Relaxed structures: MoTe2

A uniaxial stress strained MoTe2 along [1-100]. Positive strain is tensile. The atoms and the rest of the lattice relaxed, so that the only stress is the imposed one.

MoTe2 (P63/mmc), relaxed in rVV10 (our DFT code):
{"group": "P6_3/mmc", "cell": {"a": 3.598, "c": 14.226}, "sites": [["Mo", "2c", "1/3", "2/3", 0.25], ["Te", "4f", "1/3", "2/3", 0.6217]]}

MoTe2 (P63/mmc), relaxed in vdW-DF-cx (SIESTA):
{"group": "P6_3/mmc", "cell": {"a": 3.54, "c": 13.9}, "sites": [["Mo", "2c", "1/3", "2/3", 0.25], ["Te", "4f", "1/3", "2/3", 0.6185]]}

MoTe2 (P63/mmc), +1.2% uniaxial strain along [1-100], relaxed in rVV10 (our DFT code):
{"group": "Cmcm", "cell": {"a": 3.588, "b": 6.307, "c": 14.187}, "sites": [["Mo", "4c", 0, 0.3331, 0.25], ["Te", "8f", 0, 0.3347, 0.6218]]}

MoTe2 (P63/mmc), +1.2% uniaxial strain along [1-100], relaxed in LDA (VASP):
{"group": "Cmcm", "cell": {"a": 3.469, "b": 6.096, "c": 13.745}, "sites": [["Mo", "4c", 0, 0.3334, 0.25], ["Te", "8f", 0, 0.3344, 0.6194]]}

MoTe2 (P63/mmc), +1.2% uniaxial strain along [1-100], relaxed in r2SCAN+rVV10 (our DFT code):
{"group": "Cmcm", "cell": {"a": 3.532, "b": 6.209, "c": 14.147}, "sites": [["Mo", "4c", 0, 0.3332, 0.25], ["Te", "8f", 0, 0.3346, 0.6236]]}

MoTe2 (P63/mmc), +1.2% uniaxial strain along [1-100], relaxed in vdW-DF-cx (SIESTA):
{"group": "Cmcm", "cell": {"a": 3.531, "b": 6.204, "c": 13.864}, "sites": [["Mo", "4c", 0, 0.3327, 0.25], ["Te", "8f", 0, 0.3353, 0.6187]]}

MoTe2 (P63/mmc), +2.4% uniaxial strain along [1-100], relaxed in rVV10 (our DFT code):
{"group": "Cmcm", "cell": {"a": 3.579, "b": 6.382, "c": 14.148}, "sites": [["Mo", "4c", 0, 0.3328, 0.25], ["Te", "8f", 0, 0.336, 0.6219]]}

MoTe2 (P63/mmc), +2.4% uniaxial strain along [1-100], relaxed in LDA (VASP):
{"group": "Cmcm", "cell": {"a": 3.461, "b": 6.168, "c": 13.707}, "sites": [["Mo", "4c", 0, 0.3336, 0.25], ["Te", "8f", 0, 0.3353, 0.6196]]}

MoTe2 (P63/mmc), +2.4% uniaxial strain along [1-100], relaxed in r2SCAN+rVV10 (our DFT code):
{"group": "Cmcm", "cell": {"a": 3.523, "b": 6.282, "c": 14.111}, "sites": [["Mo", "4c", 0, 0.333, 0.25], ["Te", "8f", 0, 0.3358, 0.6237]]}

MoTe2 (P63/mmc), +2.4% uniaxial strain along [1-100], relaxed in vdW-DF-cx (SIESTA):
{"group": "Cmcm", "cell": {"a": 3.523, "b": 6.278, "c": 13.826}, "sites": [["Mo", "4c", 0, 0.3326, 0.25], ["Te", "8f", 0, 0.3366, 0.6188]]}

MoTe2 (P63/mmc), +3.6% uniaxial strain along [1-100], relaxed in rVV10 (our DFT code):
{"group": "Cmcm", "cell": {"a": 3.57, "b": 6.457, "c": 14.109}, "sites": [["Mo", "4c", 0, 0.3325, 0.25], ["Te", "8f", 0, 0.3373, 0.622]]}

MoTe2 (P63/mmc), +3.6% uniaxial strain along [1-100], relaxed in LDA (VASP):
{"group": "Cmcm", "cell": {"a": 3.453, "b": 6.241, "c": 13.669}, "sites": [["Mo", "4c", 0, 0.3335, 0.25], ["Te", "8f", 0, 0.3364, 0.6197]]}

MoTe2 (P63/mmc), +3.6% uniaxial strain along [1-100], relaxed in r2SCAN+rVV10 (our DFT code):
{"group": "Cmcm", "cell": {"a": 3.515, "b": 6.356, "c": 14.074}, "sites": [["Mo", "4c", 0, 0.3327, 0.25], ["Te", "8f", 0, 0.3369, 0.6238]]}

MoTe2 (P63/mmc), +3.6% uniaxial strain along [1-100], relaxed in vdW-DF-cx (SIESTA):
{"group": "Cmcm", "cell": {"a": 3.512, "b": 6.352, "c": 13.792}, "sites": [["Mo", "4c", 0, 0.3328, 0.25], ["Te", "8f", 0, 0.3375, 0.6189]]}

MoTe2 (P63/mmc), +3.6% uniaxial strain along [1-100], other dimensions held, relaxed in rVV10 (our DFT code):
{"group": "Cmcm", "cell": {"a": 3.598, "b": 6.457, "c": 14.224}, "sites": [["Mo", "4c", 0, 0.3328, 0.25], ["Te", "8f", 0, 0.3364, 0.6232]]}

MoTe2 (P63/mmc), +3.6% uniaxial strain along [1-100], other dimensions held, relaxed in LDA (VASP):
{"group": "Cmcm", "cell": {"a": 3.478, "b": 6.241, "c": 13.782}, "sites": [["Mo", "4c", 0, 0.3334, 0.25], ["Te", "8f", 0, 0.336, 0.621]]}

MoTe2 (P63/mmc), +3.6% uniaxial strain along [1-100], other dimensions held, relaxed in r2SCAN+rVV10 (our DFT code):
{"group": "Cmcm", "cell": {"a": 3.542, "b": 6.356, "c": 14.182}, "sites": [["Mo", "4c", 0, 0.3328, 0.25], ["Te", "8f", 0, 0.3363, 0.625]]}

MoTe2 (P63/mmc), +3.6% uniaxial strain along [1-100], other dimensions held, relaxed in vdW-DF-cx (SIESTA):
{"group": "Cmcm", "cell": {"a": 3.54, "b": 6.352, "c": 13.901}, "sites": [["Mo", "4c", 0, 0.3334, 0.25], ["Te", "8f", 0, 0.3362, 0.6202]]}
